Relaxed structures: Pb3CdS2Se2

Films of Pb3CdS2Se2 with (10-10) faces were cut to different thicknesses. Each has the bulk's composition, and bare surfaces. Indices refer to the conventional cell of the ordered crystal (R-3m). The in-plane lattice was held at the bulk's, and all atoms relaxed.

Pb3CdS2Se2 (R-3m), relaxed in r2SCAN+rVV10:
{"group": "R-3m", "cell": {"a": 4.175, "c": 41.05}, "sites": [["Cd", "3a", 0, 0, 0], ["Pb", "3b", 0, 0, 0.5], ["Pb", "6c", 0, 0, 0.2567], ["S", "6c", 0, 0, 0.3677], ["Se", "6c", 0, 0, 0.1216]]}

The (10-10) surface of Pb3CdS2Se2 (R-3m), 3.6 Å film, relaxed in HSE06:
24
Lattice="4.1971 0 0 0 41.204 0 0 0 15.3979" pbc="T T F"
Pb 0 17.727 5.738
Se 2.099 19.781 5.872
Pb 2.099 2.571 6.206
Pb 2.099 23.517 6.792
Se 0 32.612 6.867
Pb 2.099 34.646 6.869
S 0 0.921 7.266
S 2.099 16.72 7.443
Cd 2.099 40.559 7.539
S 2.099 29.098 7.573
Se 2.099 4.792 7.656
Pb 0 6.867 7.699
Se 2.099 8.943 7.742
Cd 0 27.469 7.699
S 2.099 25.841 7.825
Cd 2.099 14.379 7.858
S 2.099 38.218 7.955
S 0 12.813 8.132
Pb 2.099 20.293 8.529
Se 0 22.327 8.531
Pb 2.099 31.422 8.606
Pb 2.099 11.163 9.192
Se 2.099 35.158 9.526
Pb 0 37.212 9.66

The (10-10) surface of Pb3CdS2Se2 (R-3m), 3.6 Å film, relaxed in PBEsol:
24
Lattice="4.1533 0 0 0 40.713 0 0 0 15.3979" pbc="T T F"
Pb 0 17.633 5.719
Se 2.077 19.683 5.832
Pb 2.077 2.427 6.314
Se 0 32.288 6.742
Pb 2.077 23.165 6.918
Pb 2.077 34.347 6.86
S 0 0.749 7.352
S 2.077 16.722 7.486
S 2.077 28.749 7.478
Cd 2.077 39.912 7.519
Se 2.077 4.716 7.674
Pb 0 6.786 7.699
Se 2.077 8.855 7.724
Cd 0 27.142 7.699
Cd 2.077 14.371 7.879
S 2.077 25.535 7.919
S 2.077 37.562 7.912
S 0 12.822 8.046
Pb 2.077 19.937 8.537
Pb 2.077 31.119 8.48
Se 0 21.996 8.656
Pb 2.077 11.144 9.084
Se 2.077 34.601 9.566
Pb 0 36.651 9.679

The (10-10) surface of Pb3CdS2Se2 (R-3m), 3.6 Å film, relaxed in r2SCAN:
24
Lattice="4.1982 0 0 0 41.2813 0 0 0 15.3979" pbc="T T F"
Pb 0 17.738 5.759
Se 2.099 19.806 5.876
Pb 2.099 2.562 6.217
Pb 2.099 23.569 6.781
Se 0 32.655 6.874
Pb 2.099 34.702 6.865
S 0 0.941 7.342
S 2.099 16.744 7.485
S 2.099 29.157 7.542
Cd 2.099 40.651 7.555
Se 2.099 4.799 7.652
Pb 0 6.88 7.699
Se 2.099 8.962 7.746
Cd 0 27.521 7.699
Cd 2.099 14.391 7.843
S 2.099 25.885 7.856
S 2.099 38.297 7.913
S 0 12.82 8.056
Pb 2.099 20.34 8.533
Se 0 22.387 8.524
Pb 2.099 31.472 8.616
Pb 2.099 11.198 9.181
Se 2.099 35.235 9.522
Pb 0 37.304 9.639

The (10-10) surface of Pb3CdS2Se2 (R-3m), 3.6 Å film, relaxed in r2SCAN+rVV10:
24
Lattice="4.1747 0 0 0 41.0511 0 0 0 15.3979" pbc="T T F"
Pb 0 17.666 5.762
Se 2.087 19.733 5.851
Pb 2.087 2.523 6.231
Pb 2.087 23.422 6.784
Se 0 32.489 6.868
Pb 2.087 34.54 6.874
S 0 0.902 7.364
S 2.087 16.718 7.529
S 2.087 29.004 7.525
Cd 2.087 40.372 7.535
Se 2.087 4.756 7.668
Pb 0 6.842 7.699
Se 2.087 8.928 7.73
Cd 0 27.367 7.699
Cd 2.087 14.363 7.863
S 2.087 25.731 7.873
S 2.087 38.017 7.869
S 0 12.781 8.034
Pb 2.087 20.195 8.524
Se 0 22.246 8.53
Pb 2.087 31.313 8.614
Pb 2.087 11.161 9.167
Se 2.087 35.002 9.547
Pb 0 37.068 9.636

The (10-10) surface of Pb3CdS2Se2 (R-3m), 6.0 Å film, relaxed in HSE06:
40
Lattice="4.1971 0 0 0 41.204 0 0 0 17.7959" pbc="T T F"
Se 2.099 8.223 5.358
Pb 0 6.77 6.444
Se 2.099 18.846 6.444
Pb 2.099 24.036 6.442
S 2.099 40.101 6.765
Pb 0 38.343 7.022
S 0 13.035 7.092
Pb 2.099 3.753 7.231
Pb 2.099 10.491 7.423
Pb 0 17.275 7.361
Pb 2.099 33.357 7.438
S 2.099 29.875 7.631
S 2.099 26.271 7.663
Cd 2.099 14.166 7.771
Se 0 22.624 7.828
Cd 0 28.556 7.908
S 0 2.261 8.127
Se 2.099 35.897 8.272
Se 0 8.679 8.56
Cd 2.099 0 8.898
Pb 2.099 20.602 8.898
Se 0 32.525 9.236
Se 2.099 5.307 9.524
S 0 38.943 9.669
Cd 0 12.648 9.887
Se 0 18.58 9.968
Cd 2.099 27.038 10.025
S 2.099 14.933 10.133
S 2.099 11.329 10.165
Pb 2.099 7.847 10.358
Pb 0 23.929 10.435
Pb 2.099 30.713 10.373
Pb 2.099 37.451 10.564
S 0 28.169 10.704
Pb 0 2.861 10.774
S 2.099 1.103 11.031
Pb 2.099 17.168 11.354
Se 2.099 22.358 11.352
Pb 0 34.434 11.352
Se 2.099 32.981 12.437

The (10-10) surface of Pb3CdS2Se2 (R-3m), 6.0 Å film, relaxed in PBEsol:
40
Lattice="4.1533 0 0 0 40.713 0 0 0 17.7959" pbc="T T F"
Se 2.077 8.123 5.479
Pb 2.077 23.776 6.348
Pb 0 6.574 6.608
Se 2.077 18.408 6.642
S 2.077 39.387 6.913
Pb 2.077 3.662 6.975
S 0 12.912 7.067
Pb 2.077 10.401 7.249
Pb 0 37.637 7.355
Pb 2.077 32.717 7.5
Se 0 22.263 7.62
Pb 0 16.902 7.706
S 2.077 25.986 7.653
S 2.077 29.575 7.654
Cd 2.077 14.062 7.758
S 0 2.166 7.899
Cd 0 28.251 8.008
Se 0 8.662 8.498
Se 2.077 35.258 8.696
Cd 2.077 0 8.898
Pb 2.077 20.356 8.898
Se 2.077 5.455 9.1
Se 0 32.051 9.298
Cd 0 12.462 9.787
S 0 38.547 9.897
Cd 2.077 26.651 10.037
S 2.077 11.138 10.142
S 2.077 14.727 10.143
Pb 0 23.811 10.09
Se 0 18.45 10.175
Pb 2.077 7.996 10.296
Pb 0 3.076 10.441
Pb 2.077 30.312 10.547
S 0 27.801 10.729
Pb 2.077 37.051 10.821
S 2.077 1.326 10.883
Se 2.077 22.305 11.154
Pb 0 34.139 11.188
Pb 2.077 16.937 11.448
Se 2.077 32.59 12.317

The (10-10) surface of Pb3CdS2Se2 (R-3m), 6.0 Å film, relaxed in r2SCAN:
40
Lattice="4.1982 0 0 0 41.2813 0 0 0 17.7959" pbc="T T F"
Se 2.099 8.2 5.391
Pb 2.099 24.081 6.407
Pb 0 6.744 6.497
Se 2.099 18.804 6.505
S 2.099 40.21 6.736
Pb 0 38.444 7.002
S 0 13.069 7.051
Pb 2.099 3.703 7.221
Pb 2.099 10.51 7.407
Pb 2.099 33.439 7.433
Pb 0 17.244 7.465
Cd 2.099 14.212 7.727
S 2.099 26.29 7.703
S 2.099 29.902 7.652
Se 0 22.639 7.761
Cd 0 28.569 7.95
S 0 2.201 8.147
Se 2.099 35.977 8.312
Se 0 8.699 8.579
Cd 2.099 0 8.898
Pb 2.099 20.641 8.898
Se 0 32.582 9.216
Se 2.099 5.304 9.484
S 0 39.08 9.649
Cd 0 12.712 9.846
Se 0 18.642 10.035
S 2.099 11.379 10.144
S 2.099 14.992 10.093
Cd 2.099 27.069 10.069
Pb 0 24.037 10.331
Pb 2.099 7.842 10.363
Pb 2.099 30.771 10.389
Pb 2.099 37.578 10.575
S 0 28.213 10.744
Pb 0 2.837 10.794
S 2.099 1.071 11.06
Se 2.099 22.477 11.291
Pb 0 34.538 11.298
Pb 2.099 17.201 11.389
Se 2.099 33.081 12.405

The (10-10) surface of Pb3CdS2Se2 (R-3m), 6.0 Å film, relaxed in r2SCAN+rVV10:
40
Lattice="4.1747 0 0 0 41.0511 0 0 0 17.7959" pbc="T T F"
Se 2.087 8.114 5.462
Pb 2.087 23.952 6.378
Pb 0 6.647 6.593
Se 2.087 18.637 6.565
S 2.087 39.949 6.751
S 0 12.989 7.032
Pb 0 38.181 7.052
Pb 2.087 3.652 7.167
Pb 2.087 10.446 7.369
Pb 2.087 33.217 7.431
Pb 0 17.094 7.567
Cd 2.087 14.142 7.71
Se 0 22.487 7.705
S 2.087 26.137 7.718
S 2.087 29.751 7.666
Cd 0 28.411 7.972
S 0 2.162 8.118
Se 2.087 35.741 8.407
Se 0 8.664 8.593
Cd 2.087 0 8.898
Pb 2.087 20.526 8.898
Se 0 32.387 9.203
Se 2.087 5.31 9.389
S 0 38.889 9.678
Cd 0 12.64 9.824
S 2.087 11.301 10.13
S 2.087 14.914 10.078
Se 0 18.564 10.091
Cd 2.087 26.909 10.085
Pb 0 23.957 10.229
Pb 2.087 7.834 10.365
Pb 2.087 30.605 10.427
Pb 2.087 37.399 10.629
Pb 0 2.87 10.743
S 0 28.062 10.764
S 2.087 1.102 11.045
Se 2.087 22.414 11.231
Pb 0 34.404 11.203
Pb 2.087 17.099 11.418
Se 2.087 32.938 12.334
